Relaxed structures from a DFT study of Cr on Te's site in TeO2 (P41212)

They can include metastable forms and reference structures, such as a clean host or a free molecule. Learned potentials proposed many of the starting structures, and made any amorphous part.

A periodic cell (CrO32Te15, charge -1, net moment 3 μB), relaxed in DD-RSH-CAM:
48
Lattice="-9.6885 0 0 0 -9.6885 0 -4.8443 -4.8443 7.7035" pbc="T T T"
Cr -9.344 -9.338 0.007
Te -9.512 -4.681 0.005
Te -4.663 -4.661 0.003
O -8.182 -1.121 0.534
O -3.109 -1.125 0.516
O -7.995 -5.952 0.562
O -3.119 -5.987 0.555
O -4.127 -8.404 1.37
O -9.015 -3.569 1.399
O -4.115 -3.536 1.361
O -8.954 -8.315 1.463
Te -7.522 -7.141 1.924
Te -2.587 -7.105 1.935
Te -7.531 -2.197 1.865
Te -2.572 -2.216 1.91
O -10.974 -10.349 2.42
O -6.179 -10.354 2.475
O -10.945 -5.559 2.462
O -6.078 -5.497 2.482
O -8.596 -11.415 3.298
O -3.722 -11.4 3.265
O -3.682 -6.587 3.321
O -8.515 -6.536 3.37
Te -9.852 -9.858 3.831
Te -5.04 -9.886 3.855
Te -9.857 -5.012 3.854
Te -5.01 -5.011 3.874
O -11.392 -3.688 4.339
O -6.562 -8.581 4.442
O -11.434 -8.534 4.385
O -6.572 -3.763 4.413
O -5.504 -11.034 5.228
O -10.347 -10.934 5.213
O -10.399 -6.111 5.24
O -5.506 -6.146 5.271
Te -11.994 -12.372 5.779
Te -7.044 -12.379 5.839
Te -11.952 -7.432 5.767
Te -7.065 -7.42 5.79
O -13.179 -4.106 6.244
O -13.258 -8.969 6.329
O -8.39 -8.959 6.34
O -8.426 -4.167 6.301
O -10.81 -12.845 7.144
O -5.98 -13.032 7.179
O -10.84 -7.968 7.151
O -5.978 -7.956 7.187
Te -9.53 -14.356 7.702

A periodic cell (CrO32Te15, charge -2, net moment 4 μB), relaxed in DD-RSH-CAM:
48
Lattice="-9.6885 0 0 0 -9.6885 0 -4.8443 -4.8443 7.7035" pbc="T T T"
Cr -9.305 -9.299 0.003
Te -9.521 -4.69 0.009
Te -4.65 -4.649 0.002
O -8.041 -1.121 0.513
O -8.148 -6.065 0.614
O -3.101 -5.975 0.553
O -3.07 -1.081 0.55
O -4.173 -8.368 1.347
O -8.986 -3.578 1.387
O -4.107 -3.52 1.352
O -9.078 -8.378 1.764
Te -2.574 -7.121 1.912
Te -7.498 -2.197 1.87
Te -2.544 -2.187 1.93
Te -7.634 -7.229 1.997
O -10.863 -5.612 2.437
O -6.082 -5.493 2.421
O -11.027 -10.366 2.539
O -6.16 -10.341 2.478
O -8.595 -11.413 3.281
O -3.744 -11.414 3.27
O -3.64 -6.572 3.302
O -8.45 -6.491 3.502
Te -5.023 -4.995 3.814
Te -9.839 -9.869 3.894
Te -5.024 -9.867 3.85
Te -9.841 -4.995 3.852
O -11.346 -3.61 4.201
O -6.577 -8.592 4.432
O -11.418 -8.491 4.404
O -6.567 -3.756 4.428
O -5.499 -11.008 5.219
O -5.52 -6.19 5.161
O -10.339 -10.932 5.282
O -10.457 -6.024 5.262
Te -12.076 -12.483 5.709
Te -7.042 -12.34 5.833
Te -11.968 -7.422 5.792
Te -7.033 -7.39 5.773
O -13.232 -4.233 5.944
O -8.422 -4.139 6.317
O -13.211 -9.016 6.359
O -8.369 -8.95 6.352
O -10.913 -12.998 7.09
O -5.968 -12.877 7.195
O -10.822 -7.943 7.153
O -5.928 -7.92 7.152
Te -9.531 -14.366 7.697
